Relaxed structures: Ga3YN4

In Ga3YN4, one Ga atom in 12 (site 1 of 3) was replaced by Si or In. All runs used one cell of 32 atoms, in which the atoms and the lattice relaxed.

Si substituting for Ga (site 1 of 3) in Ga3YN4 (P3m1), 1 in 12, relaxed in PBEsol (VASP):
{"group": "P3m1", "cell": {"a": 6.605, "c": 10.829}, "sites": [["Ga", "1a", 0, 0, 0.7362], ["Ga", "1b", "1/3", "2/3", 0.5002], ["Ga", "3d", 0.0044, 0.5022, 0.2646], ["Ga", "3d", 0.3351, 0.1676, 0.4985], ["Ga", "3d", 0.5006, 0.0012, 0.7335], ["N", "1a", 0, 0, 0.4382], ["N", "1a", 0, 0, 0.9146], ["N", "1b", "1/3", "2/3", 0.206], ["N", "1b", "1/3", "2/3", 0.6801], ["N", "3d", 0.0002, 0.5001, 0.4446], ["N", "3d", 0.2992, 0.1496, 0.2194], ["N", "3d", 0.3317, 0.1658, 0.6783], ["N", "3d", 0.5021, 0.0041, 0.9109], ["Si", "1a", 0, 0, 0.2727], ["Y", "1b", "1/3", "2/3", 0.9932], ["Y", "3d", 0.3353, 0.1677, 0.0031]]}

In substituting for Ga (site 1 of 3) in Ga3YN4 (P3m1), 1 in 12, relaxed in PBEsol (VASP):
{"group": "P3m1", "cell": {"a": 6.667, "c": 10.904}, "sites": [["Ga", "1a", 0, 0, 0.7342], ["Ga", "1b", "1/3", "2/3", 0.4995], ["Ga", "3d", 0.0017, 0.5008, 0.735], ["Ga", "3d", 0.3356, 0.1678, 0.5039], ["Ga", "3d", 0.5015, 0.0029, 0.2666], ["In", "1a", 0, 0, 0.2632], ["N", "1a", 0, 0, 0.4593], ["N", "1a", 0, 0, 0.9116], ["N", "1b", "1/3", "2/3", 0.2132], ["N", "1b", "1/3", "2/3", 0.6797], ["N", "3d", 0.0039, 0.502, 0.9115], ["N", "3d", 0.3349, 0.1674, 0.6834], ["N", "3d", 0.3551, 0.1775, 0.2041], ["N", "3d", 0.5005, 0.0009, 0.4475], ["Y", "1b", "1/3", "2/3", 0.0004], ["Y", "3d", 0.335, 0.1675, 0.9943]]}
